Tetragonal SrCaPb2O6 from first principles

SrCaPb2O6 was derived from SrCaTi2O6 (P4/mmm; itself made from SrTiO3 by substitution) by replacing Ti by Pb.

We optimised the atoms and lattice with plane-wave PBE in VASP, keeping the symmetry. For comparison we relaxed it with the machine-learned potential SevenNet-l3i5+D3(BJ).

Computing times, on virtual CPUs of a shared server
Method | k-points | One run
PBE (VASP) | 4×4×6 | 2.6 min on 1 CPU
TPSS (VASP) | 4×4×6 | 8.4 min on 1 CPU
HSE06 (VASP) | 3×3×4 | 13 min on 8 CPUs
SevenNet-l3i5+D3(BJ) | n/a | under 1 s on 1 CPU
One run is the wall time to compute the 10-atom cell from scratch, at fixed geometry with those k-points, plus any analysis of its bands, orbitals and charges, which differs between methods.

A machine-learned potential finds that this structure, once disturbed, distorts and gains at least 171 meV per atom.

Formation energy (eV/atom): PBE gives −1.522, SevenNet-l3i5+D3(BJ) gives −1.625
Volume per atom (Å³): PBE gives 15.54, SevenNet-l3i5+D3(BJ) gives 15.29

It has no band gap in PBE.

At 0 K, PBE finds a vibration that is very soft or unstable.

The crystal is tetragonal (P4/mmm). Its primitive cell in JSON:
{"lattice_angstrom": [[6.035, 0.0, 0.0], [0.0, 6.035, 0.0], [0.0, 0.0, 4.2662]], "species": ["O", "O", "O", "O", "O", "O", "Ca", "Pb", "Pb", "Sr"], "fractional": [[0.7528, 0.2472, 0.5], [0.7528, 0.7528, 0.5], [0.5, 0.0, 0.0], [0.2472, 0.7528, 0.5], [0.2472, 0.2472, 0.5], [0.0, 0.5, 0.0], [0.0, 0.0, 0.0], [0.5, 0.0, 0.5], [0.0, 0.5, 0.5], [0.5, 0.5, 0.0]]}

Pb has 6 O at 2.13 Å.